Relaxed structures: MgSnSi2O7

Shear strain was applied to MgSnSi2O7 between [001] and [010]. The strain is the decrease of the right angle between them, in hundredths of a radian. Indices refer to the conventional cell of the ordered crystal (C2). Only the atoms relaxed in the strained cells.

MgSnSi2O7 (C2), +1.12% shear strain between [001] and [010], relaxed in PBE (VASP):
11
Lattice="-0.79 -4.2451 -3.1852 -0.7425 4.2365 -3.1852 4.731 0.0265 0.0001" pbc="T T T"
O 2.47 -1.353 -4.983
Si 1.606 0.042 -4.969
O 2.608 1.353 -4.816
O 0.39 -0.066 -3.861
O 1.574 -3.951 -3.186
Mg -0.766 -1.666 -3.187
Sn 3.966 1.56 -3.184
O 2.811 -0.056 -2.509
O 0.598 1.337 -1.559
O 0.718 -1.367 -1.381
Si 1.593 0.025 -1.402

MgSnSi2O7 (C2), +2.25% shear strain between [001] and [010], relaxed in PBE (VASP):
11
Lattice="-0.814 -4.2494 -3.1852 -0.7186 4.2322 -3.1852 4.731 0.0532 0.0001" pbc="T T T"
O 2.464 -1.337 -4.98
Si 1.606 0.059 -4.969
O 2.612 1.369 -4.818
O 0.391 -0.062 -3.862
O 1.548 -3.941 -3.187
Mg -0.765 -1.671 -3.188
Sn 3.968 1.583 -3.183
O 2.813 -0.042 -2.51
O 0.602 1.338 -1.561
O 0.713 -1.365 -1.377
Si 1.593 0.026 -1.402

MgSnSi2O7 (C2), +3.38% shear strain between [001] and [010], relaxed in PBE (VASP):
11
Lattice="-0.8379 -4.2538 -3.1852 -0.6946 4.2279 -3.1852 4.731 0.08 0.0001" pbc="T T T"
O 2.458 -1.321 -4.977
Si 1.606 0.077 -4.969
O 2.616 1.386 -4.82
O 0.392 -0.059 -3.862
O 1.523 -3.93 -3.187
Mg -0.764 -1.676 -3.19
Sn 3.969 1.605 -3.182
O 2.814 -0.028 -2.51
O 0.606 1.339 -1.563
O 0.708 -1.363 -1.373
Si 1.594 0.027 -1.402
